Relaxed structures: TaW2Mo

One point defect at a time was put into TaW2Mo: Ta vacancy; W-on-Ta antisite. The perfect cell has 36 atoms. Its lattice was held, and the atoms relaxed.

TaW2Mo (Immm), relaxed in PBEsol:
{"group": "Immm", "cell": {"a": 3.172, "b": 4.475, "c": 9.014}, "sites": [["Mo", "2c", 0, 0, 0.5], ["Ta", "2a", 0, 0, 0], ["W", "4j", 0, 0.5, 0.2463]]}

A neutral Ta vacancy in TaW2Mo (Immm), 36-atom cell, relaxed in r2SCAN:
{"group": "Immm", "cell": {"a": 9.079, "b": 9.567, "c": 13.477}, "sites": [["Mo", "2b", 0, 0.5, 0.5], ["Mo", "4h", 0, 0.1667, 0.5], ["Mo", "4j", 0, 0.5, 0.1677], ["Mo", "8l", 0, 0.1635, 0.1641], ["Ta", "4g", 0, 0.3331, 0], ["Ta", "4i", 0, 0, 0.332], ["Ta", "8l", 0, 0.333, 0.334], ["W", "4f", 0.2462, 0, 0.5], ["W", "8m", 0.2445, 0, 0.1655], ["W", "8n", 0.2488, 0.3363, 0.5], ["W", "16o", 0.2452, 0.3324, 0.1664]]}

A neutral Ta vacancy in TaW2Mo (Immm), 36-atom cell, relaxed in PBEsol:
{"group": "Immm", "cell": {"a": 9.014, "b": 9.515, "c": 13.424}, "sites": [["Mo", "2b", 0, 0.5, 0.5], ["Mo", "4h", 0, 0.167, 0.5], ["Mo", "4j", 0, 0.5, 0.1676], ["Mo", "8l", 0, 0.1639, 0.1645], ["Ta", "4g", 0, 0.3327, 0], ["Ta", "4i", 0, 0, 0.3322], ["Ta", "8l", 0, 0.333, 0.3339], ["W", "4f", 0.2467, 0, 0.5], ["W", "8m", 0.2447, 0, 0.1655], ["W", "8n", 0.2489, 0.3364, 0.5], ["W", "16o", 0.2454, 0.3325, 0.1663]]}

A neutral W-on-Ta antisite in TaW2Mo (Immm), 36-atom cell, relaxed in r2SCAN:
{"group": "Immm", "cell": {"a": 9.079, "b": 9.567, "c": 13.477}, "sites": [["Mo", "2b", 0, 0.5, 0.5], ["Mo", "4h", 0, 0.1667, 0.5], ["Mo", "4j", 0, 0.5, 0.1669], ["Mo", "8l", 0, 0.1656, 0.1658], ["Ta", "4g", 0, 0.3334, 0], ["Ta", "4i", 0, 0, 0.3332], ["Ta", "8l", 0, 0.3334, 0.3339], ["W", "2a", 0, 0, 0], ["W", "4f", 0.2459, 0, 0.5], ["W", "8m", 0.2458, 0, 0.1665], ["W", "8n", 0.2483, 0.3344, 0.5], ["W", "16o", 0.2459, 0.3332, 0.1668]]}

A neutral W-on-Ta antisite in TaW2Mo (Immm), 36-atom cell, relaxed in PBEsol:
{"group": "Immm", "cell": {"a": 9.014, "b": 9.515, "c": 13.424}, "sites": [["Mo", "2b", 0, 0.5, 0.5], ["Mo", "4h", 0, 0.1667, 0.5], ["Mo", "4j", 0, 0.5, 0.1669], ["Mo", "8l", 0, 0.1657, 0.1659], ["Ta", "4g", 0, 0.3333, 0], ["Ta", "4i", 0, 0, 0.3332], ["Ta", "8l", 0, 0.3334, 0.3339], ["W", "2a", 0, 0, 0], ["W", "4f", 0.2463, 0, 0.5], ["W", "8m", 0.2461, 0, 0.1665], ["W", "8n", 0.2485, 0.3343, 0.5], ["W", "16o", 0.2463, 0.3332, 0.1668]]}
